Relaxed structures: WSSe

In WSSe, one W atom in 12 (next to 6 Se) was replaced by V, Cr or Sb. All runs used one cell of 36 atoms, in which the atoms and the lattice relaxed.

V substituting for W (next to 6 Se) in WSSe (P-6m2), 1 in 12, spin-polarized, relaxed in PBE+D3(BJ) (VASP):
{"group": "P-62m", "cell": {"a": 5.573, "c": 24.725}, "sites": [["S", "2e", 0, 0, 0.1798], ["S", "4h", "1/3", "2/3", 0.1798], ["S", "6i", 0, 0.6667, 0.0627], ["Se", "2e", 0, 0, 0.3115], ["Se", "4h", "1/3", "2/3", 0.3116], ["Se", "6i", 0, 0.6739, 0.4324], ["V", "1b", 0, 0, 0.5], ["W", "1a", 0, 0, 0], ["W", "2c", "1/3", "2/3", 0], ["W", "2d", "1/3", "2/3", 0.5], ["W", "6i", 0, 0.6665, 0.2419]]}

Cr substituting for W (next to 6 Se) in WSSe (P-6m2), 1 in 12, relaxed in PBE+D3(BJ) (VASP) (doubtful):
{"group": "P-62m", "cell": {"a": 5.556, "c": 24.885}, "sites": [["Cr", "1b", 0, 0, 0.5], ["S", "2e", 0, 0, 0.1797], ["S", "4h", "1/3", "2/3", 0.1797], ["S", "6i", 0, "2/3", 0.0625], ["Se", "2e", 0, 0, 0.3108], ["Se", "4h", "1/3", "2/3", 0.3111], ["Se", "6i", 0, 0.6784, 0.4332], ["W", "1a", 0, 0, 0], ["W", "2c", "1/3", "2/3", 0], ["W", "2d", "1/3", "2/3", 0.5], ["W", "6i", 0, 0.6664, 0.2417]]}

Sb substituting for W (next to 6 Se) in WSSe (P-6m2), 1 in 12, spin-polarized, relaxed in PBE+D3(BJ) (VASP):
{"group": "P-62m", "cell": {"a": 5.621, "c": 24.96}, "sites": [["S", "2e", 0, 0, 0.1783], ["S", "4h", "1/3", "2/3", 0.1783], ["S", "6i", 0, 0.3333, 0.0618], ["Sb", "1b", 0, 0, 0.5], ["Se", "2e", 0, 0, 0.3083], ["Se", "4h", "1/3", "2/3", 0.308], ["Se", "6i", 0, 0.3618, 0.4283], ["W", "1a", 0, 0, 0], ["W", "2c", "1/3", "2/3", 0], ["W", "2d", "1/3", "2/3", 0.5], ["W", "6i", 0, 0.3331, 0.2395]]}
